Relaxed structures: Mg3VO4

One point defect at a time was put into Mg3VO4: O vacancy (next to 4 Mg and 2 V); V-on-Mg antisite (site 2 of 3); Li interstitial. The perfect cell has 32 atoms. Its lattice was held, and the atoms relaxed.

Mg3VO4 (P2/c), spin-polarized, relaxed in r2SCAN:
{"group": "P2/c", "cell": {"a": 5.2, "b": 5.987, "c": 5.143, "beta": 109.28}, "sites": [["Mg", "2e", 0, 0.1235, 0.75], ["Mg", "2e", 0, 0.3742, 0.25], ["Mg", "2f", 0.5, 0.1229, 0.25], ["O", "4g", 0.2397, 0.3688, 0.9998], ["O", "4g", 0.2488, 0.1228, 0.4968], ["V", "2f", 0.5, 0.3814, 0.75]]}

Mg3VO4 (P2/c), spin-polarized, relaxed in PBEsol:
{"group": "P2/c", "cell": {"a": 5.199, "b": 5.972, "c": 5.089, "beta": 109.06}, "sites": [["Mg", "2e", 0, 0.1232, 0.75], ["Mg", "2e", 0, 0.3749, 0.25], ["Mg", "2f", 0.5, 0.1227, 0.25], ["O", "4g", 0.2398, 0.3681, 0.9981], ["O", "4g", 0.2503, 0.1256, 0.499], ["V", "2f", 0.5, 0.3884, 0.75]]}

A neutral O vacancy (next to 4 Mg and 2 V) in Mg3VO4 (P2/c), 32-atom cell, spin-polarized, relaxed in r2SCAN:
31
Lattice="3.4837 0 4.8679 0 5.9866 0 -6.9156 0 4.8296" pbc="T T T"
Mg -0.439 2.251 1.232
Mg -0.421 5.253 1.212
O 0.44 0.735 2.419
O -2.127 2.217 2.436
O 0.393 3.783 2.43
O -2.154 5.254 2.431
Mg -1.291 0.744 3.639
V 1.319 2.287 3.643
Mg -1.295 3.745 3.636
Mg -3.884 5.247 3.629
Mg 1.314 5.25 3.641
V -3.968 2.276 3.698
O -0.465 2.211 4.85
O -2.971 3.771 4.846
O -5.612 5.272 4.825
O -0.412 5.255 4.835
O -2.993 0.724 4.857
O 2.203 0.749 4.878
O 2.243 3.785 4.86
V -4.782 3.634 5.993
Mg -4.72 0.728 6.063
Mg 0.454 0.745 6.078
Mg -2.143 2.242 6.061
V 0.46 3.71 6.06
Mg -2.141 5.241 6.054
O -1.272 0.736 7.266
O -3.806 2.22 7.288
O -1.308 3.781 7.261
O -3.874 5.24 7.27
Mg -2.999 0.731 8.472
Mg -2.994 3.771 8.469

A neutral O vacancy (next to 4 Mg and 2 V) in Mg3VO4 (P2/c), 32-atom cell, spin-polarized, relaxed in PBEsol:
31
Lattice="3.5012 0 4.8365 0 5.9721 0 -6.8961 0 4.7596" pbc="T T T"
Mg -0.426 2.247 1.209
Mg -0.416 5.242 1.197
O 0.447 0.744 2.412
O -2.127 2.216 2.405
O 0.406 3.777 2.397
O -2.152 5.222 2.385
Mg -1.279 0.74 3.595
V 1.329 2.326 3.611
Mg -1.286 3.73 3.592
Mg -3.871 5.23 3.584
Mg 1.33 5.242 3.607
V -3.964 2.297 3.674
O -2.972 0.73 4.793
O 2.212 0.765 4.831
O -0.446 2.201 4.793
O -2.966 3.756 4.801
O 2.257 3.785 4.822
O -5.587 5.244 4.776
O -0.396 5.226 4.796
V -4.758 3.582 5.925
Mg -4.698 0.732 5.991
Mg 0.476 0.744 6.023
Mg -2.121 2.237 6.002
V 0.491 3.667 5.977
Mg -2.12 5.227 5.996
O -1.241 0.752 7.214
O -3.782 2.219 7.219
O -1.259 3.765 7.179
O -3.84 5.219 7.186
Mg -2.965 0.736 8.394
Mg -2.951 3.756 8.39

A neutral V-on-Mg antisite (site 2 of 3) in Mg3VO4 (P2/c), 32-atom cell, spin-polarized, relaxed in r2SCAN:
32
Lattice="3.4837 0 4.8679 0 5.9866 0 -6.9156 0 4.8296" pbc="T T T"
Mg -0.43 2.238 1.214
Mg -0.427 5.249 1.21
O 0.442 0.732 2.415
O -2.123 2.187 2.406
O 0.421 3.774 2.411
O -2.168 5.287 2.416
Mg -1.287 0.748 3.637
V -3.907 2.272 3.63
V 1.333 2.272 3.643
V -1.287 3.763 3.637
Mg -3.89 5.251 3.624
Mg 1.316 5.251 3.649
O -5.674 2.206 4.836
O -5.616 5.25 4.818
O -3.016 0.732 4.859
O 2.192 0.732 4.877
O -0.451 2.187 4.867
O -2.995 3.774 4.862
O 2.237 3.778 4.868
O -0.406 5.287 4.858
Mg -4.745 0.732 6.051
Mg 0.455 0.742 6.07
Mg -2.144 2.238 6.059
V -4.745 3.701 6.051
V 0.455 3.71 6.07
Mg -2.147 5.249 6.063
O -1.282 0.732 7.264
O -3.815 2.206 7.266
O -1.327 3.778 7.273
O -3.873 5.25 7.285
Mg -3.003 0.737 8.485
Mg -3.003 3.746 8.485

A neutral V-on-Mg antisite (site 2 of 3) in Mg3VO4 (P2/c), 32-atom cell, spin-polarized, relaxed in PBEsol:
32
Lattice="3.5012 0 4.8365 0 5.9721 0 -6.8961 0 4.7596" pbc="T T T"
Mg -0.43 2.239 1.207
Mg -0.425 5.236 1.202
O 0.456 0.746 2.404
O -2.119 2.182 2.393
O 0.428 3.766 2.39
O -2.16 5.257 2.38
Mg -1.273 0.745 3.599
V -3.896 2.307 3.588
V 1.35 2.307 3.609
V -1.273 3.753 3.599
Mg -3.872 5.238 3.576
Mg 1.326 5.238 3.621
O -3.002 0.746 4.793
O 2.202 0.748 4.832
O -5.655 2.195 4.766
O -0.428 2.182 4.805
O -2.974 3.766 4.807
O 2.251 3.773 4.839
O -5.593 5.218 4.765
O -0.386 5.257 4.817
Mg -4.721 0.726 5.978
Mg 0.478 0.742 6.017
Mg -2.116 2.239 5.99
V -4.721 3.648 5.978
V 0.478 3.664 6.017
Mg -2.122 5.236 5.995
O -1.247 0.748 7.202
O -3.787 2.195 7.19
O -1.296 3.773 7.194
O -3.849 5.218 7.192
Mg -2.971 0.733 8.397
Mg -2.971 3.732 8.397

A neutral Li interstitial in Mg3VO4 (P2/c), 32-atom cell, spin-polarized, relaxed in r2SCAN:
33
Lattice="3.4837 0 4.8679 0 5.9866 0 -6.9156 0 4.8296" pbc="T T T"
Mg -0.408 5.249 1.242
Mg -0.421 2.252 1.286
O 0.474 0.737 2.431
O 0.416 3.787 2.442
O -2.081 2.207 2.46
O -2.095 5.259 2.459
Mg -1.224 0.767 3.638
V -3.882 2.294 3.644
Mg -1.232 3.719 3.64
V 1.297 2.294 3.68
Mg 1.33 5.249 3.668
Mg -3.658 5.251 3.69
O -2.903 3.778 4.849
O -5.618 5.292 4.797
O -0.369 5.256 4.825
O -2.97 0.735 4.877
O 2.157 0.749 4.943
O -5.691 2.203 4.869
O -0.461 2.206 4.892
O 2.228 3.776 4.918
Mg -2.06 5.248 5.875
Mg -4.722 0.741 6.066
Mg 0.476 0.744 6.104
Mg -2.131 2.237 6.088
V -4.714 3.718 6.059
V 0.465 3.699 6.11
O -1.253 0.683 7.27
O -3.819 2.202 7.288
O -1.362 3.83 7.304
O -3.82 5.294 7.363
Li -2.134 5.286 7.911
Mg -3.158 0.89 8.615
Mg -3.098 3.593 8.574

A neutral Li interstitial in Mg3VO4 (P2/c), 32-atom cell, spin-polarized, relaxed in PBEsol:
33
Lattice="3.5012 0 4.8365 0 5.9721 0 -6.8961 0 4.7596" pbc="T T T"
Mg -0.402 5.241 1.227
Mg -0.418 2.249 1.274
O 0.494 0.749 2.417
O -2.073 2.194 2.441
O 0.433 3.787 2.408
O -2.088 5.231 2.42
Mg -1.204 0.762 3.6
V -3.862 2.336 3.587
Mg -1.212 3.708 3.604
Mg -3.643 5.235 3.642
Mg 1.347 5.239 3.641
V 1.31 2.329 3.658
O -2.959 0.757 4.805
O -5.661 2.203 4.799
O -0.44 2.191 4.843
O -2.891 3.762 4.8
O -0.349 5.227 4.794
O -5.583 5.251 4.752
O 2.175 0.759 4.897
O 2.241 3.779 4.897
Mg -2.053 5.238 5.815
Mg -4.7 0.737 5.985
Mg -2.104 2.236 6.023
V -4.696 3.665 5.983
Mg 0.496 0.737 6.053
V 0.486 3.644 6.062
O -1.237 0.704 7.227
O -3.803 2.199 7.192
O -1.337 3.819 7.229
O -3.782 5.257 7.257
Li -2.099 5.269 7.846
Mg -3.123 0.902 8.51
Mg -3.076 3.582 8.48
